Relaxed structures: Ni3Mn

In Ni3Mn, one Mn atom in 8 was replaced by Al, Cu or Ga. All runs used one cell of 32 atoms, in which the atoms and the lattice relaxed.

Al substituting for Mn in Ni3Mn (Pm-3m), 1 in 8, spin-polarized, relaxed in PBEsol (VASP):
{"group": "Pm-3m", "cell": {"a": 7.014}, "sites": [["Al", "1a", 0, 0, 0], ["Mn", "1b", 0.5, 0.5, 0.5], ["Mn", "3c", 0, 0.5, 0.5], ["Mn", "3d", 0, 0, 0.5], ["Ni", "12i", 0, 0.2504, 0.2504], ["Ni", "12j", 0.2499, 0.2499, 0.5]]}

Cu substituting for Mn in Ni3Mn (Pm-3m), 1 in 8, spin-polarized, relaxed in PBEsol (VASP):
{"group": "Pm-3m", "cell": {"a": 7.001}, "sites": [["Cu", "1a", 0, 0, 0], ["Mn", "1b", 0.5, 0.5, 0.5], ["Mn", "3c", 0, 0.5, 0.5], ["Mn", "3d", 0, 0, 0.5], ["Ni", "12i", 0, 0.25, 0.25], ["Ni", "12j", 0.2498, 0.2498, 0.5]]}

Ga substituting for Mn in Ni3Mn (Pm-3m), 1 in 8, spin-polarized, relaxed in PBEsol (VASP):
{"group": "Pm-3m", "cell": {"a": 7.016}, "sites": [["Ga", "1a", 0, 0, 0], ["Mn", "1b", 0.5, 0.5, 0.5], ["Mn", "3c", 0, 0.5, 0.5], ["Mn", "3d", 0, 0, 0.5], ["Ni", "12i", 0, 0.2509, 0.2509], ["Ni", "12j", 0.25, 0.25, 0.5]]}
